Mn5BeTe6 (Cm)

This crystal was derived from BeTe (F-43m) by replacing 83.3% of the Be by Mn in an ordered pattern.

Our DFT code relaxed the cell in HSE06, with our DFT code's soft PAW datasets, plane waves to 420 eV, Gaussian smearing of 0.1 eV, and energies, forces and stresses corrected to twice the k-points along each axis by r2SCAN's change. A copy was also relaxed with r2SCAN (our DFT code).

Computing times, on virtual CPUs of a shared AMD EPYC server
Method | k-points | One run
HSE06 (our DFT code) | 3×3×3 | 2.6 min on 6 CPUs
r2SCAN (our DFT code) | 5×5×5 | 4 min on 4 CPUs
SCAN+rVV10 (VASP) | 5×5×5 | not given
PBEsol+DMFT (w2dynamics) | 6×4×6 | not given
One run is the wall time to compute the 12-atom cell from scratch, at fixed geometry with those k-points, plus any analysis of its bands, orbitals and charges, which differs between methods. Semilocal runs correct the energies, forces and stresses of HSE06 (our DFT code) for a coarse k-mesh, and a single run's time leaves them out. DMFT's k-points and times are for primitive cells, which can have fewer atoms, and one run covers its bands and all the iterations of its loop.

Spin-orbit coupling is left out of the properties listed below, though the crystal holds Te. The formation energy's elemental references include antiferromagnetic fcc Mn. The HSE06 k-mesh is coarse, which can put its gap about 0.05 eV off. Bulk Mn5BeTe6 was computed with parallel spins. At its relaxed geometry under PBEsol, the lower of two antiparallel starts ends about 195 meV per magnetic atom lower, so the moment, gap and stability given are not the ground state's.

The crystal is monoclinic, Cm (No. 8), with a = 7.678 Å, b = 13.335 Å, c = 7.689 Å, β = 109.3°. Its sites are Mn 4b (0.333, 0.3401, 0.998), 4b (0.333, 0.1677, 0.502), 2a (0.336, 0, 0.996); Be 2a (0.832, 0, 0.502); Te 4b (0.217, 0.3483, 0.616), 4b (0.211, 0.1690, 0.122), 2a (0.177, 0, 0.614), 2a (0.717, 0, 0.160).

Property | Method and value
Band gap (eV) | HSE06 gives 1.65, r2SCAN gives 0.74
Formation energy (eV/atom) | HSE06 gives −0.655, r2SCAN gives −0.522
Spin moment per atom (μB) | HSE06 gives 2.08, r2SCAN gives 2.08
Volume per atom (Å³) | HSE06 gives 30.95, r2SCAN gives 30.53

PBEsol in our DFT code disagrees on the formation energy, giving 0.085 eV/atom. The machine-learned potential MACE-MPA-0 disagrees on the formation energy, giving −0.152 eV/atom. Dynamical mean-field theory (PBEsol+DMFT in w2dynamics; U = 6 eV and J = 0.76 eV on Mn d; a static U of 2 eV on Te p) describes the paramagnet at 600 K. Such results depend on U and J, and a gap is typically 0.6 eV off. The paramagnet is an insulator, whose gap is set by a wide band with few states. It has a gap of about 2.4 eV and unscreened d moments of up to 4.8 μB.

At 0 K, PBEsol in our DFT code finds no imaginary vibration at the zone centre. Its HSE06 energy of mixing from BeTe and MnTe in the F-43m structure is +20 meV/atom.